Relaxed structures: Zn2SiGeAs4

In Zn2SiGeAs4, one Ge atom in 4 was replaced by Fe or Bi. All runs used one cell of 32 atoms, in which the atoms and the lattice relaxed.

Fe substituting for Ge in Zn2SiGeAs4 (I-4), 1 in 4, spin-polarized, relaxed in r2SCAN:
{"group": "I-4", "cell": {"a": 7.948, "c": 22.196}, "sites": [["As", "8g", 0.0057, 0.2482, 0.8128], ["As", "8g", 0.0059, 0.7499, 0.0634], ["As", "8g", 0.0062, 0.2514, 0.3145], ["As", "8g", 0.0083, 0.7559, 0.5637], ["Fe", "2b", 0, 0, 0.5], ["Ge", "2a", 0, 0, 0], ["Ge", "2c", 0, 0.5, 0.25], ["Ge", "2d", 0, 0.5, 0.75], ["Si", "8g", 0.248, 0.2505, 0.8751], ["Zn", "4e", 0, 0, 0.2518], ["Zn", "4f", 0, 0.5, 0.5014], ["Zn", "8g", 0.2478, 0.7487, 0.8754]]}

Fe substituting for Ge in Zn2SiGeAs4 (I-4), 1 in 4, spin-polarized, relaxed in PBE:
{"group": "I-4", "cell": {"a": 8.041, "c": 22.421}, "sites": [["As", "8g", 0.0059, 0.2504, 0.3146], ["As", "8g", 0.006, 0.7489, 0.0634], ["As", "8g", 0.006, 0.2482, 0.8135], ["As", "8g", 0.0091, 0.7595, 0.5626], ["Fe", "2b", 0, 0, 0.5], ["Ge", "2a", 0, 0, 0], ["Ge", "2c", 0, 0.5, 0.25], ["Ge", "2d", 0, 0.5, 0.75], ["Si", "8g", 0.2488, 0.2508, 0.8753], ["Zn", "4e", 0, 0, 0.2513], ["Zn", "4f", 0, 0.5, 0.5019], ["Zn", "8g", 0.2476, 0.2521, 0.6242]]}

Bi substituting for Ge in Zn2SiGeAs4 (I-4), 1 in 4, spin-polarized, relaxed in r2SCAN:
{"group": "I-4", "cell": {"a": 8.033, "c": 22.418}, "sites": [["As", "8g", 0.005, 0.243, 0.8093], ["As", "8g", 0.0065, 0.7529, 0.0641], ["As", "8g", 0.0079, 0.7226, 0.5716], ["As", "8g", 0.0089, 0.2546, 0.3156], ["Bi", "2b", 0, 0, 0.5], ["Ge", "2a", 0, 0, 0], ["Ge", "2c", 0, 0.5, 0.25], ["Ge", "2d", 0, 0.5, 0.75], ["Si", "8g", 0.2413, 0.2451, 0.8727], ["Zn", "4e", 0, 0, 0.2561], ["Zn", "4f", 0, 0.5, 0.0022], ["Zn", "8g", 0.2453, 0.2453, 0.1276]]}

Bi substituting for Ge in Zn2SiGeAs4 (I-4), 1 in 4, spin-polarized, relaxed in PBE:
{"group": "I-4", "cell": {"a": 8.133, "c": 22.696}, "sites": [["As", "8g", 0.0053, 0.2431, 0.8098], ["As", "8g", 0.0068, 0.7524, 0.0643], ["As", "8g", 0.0078, 0.7229, 0.5713], ["As", "8g", 0.0089, 0.2535, 0.3155], ["Bi", "2b", 0, 0, 0.5], ["Ge", "2a", 0, 0, 0], ["Ge", "2c", 0, 0.5, 0.25], ["Ge", "2d", 0, 0.5, 0.75], ["Si", "8g", 0.242, 0.2454, 0.8727], ["Zn", "4e", 0, 0, 0.2556], ["Zn", "4f", 0, 0.5, 0.0025], ["Zn", "8g", 0.2453, 0.2457, 0.1275]]}
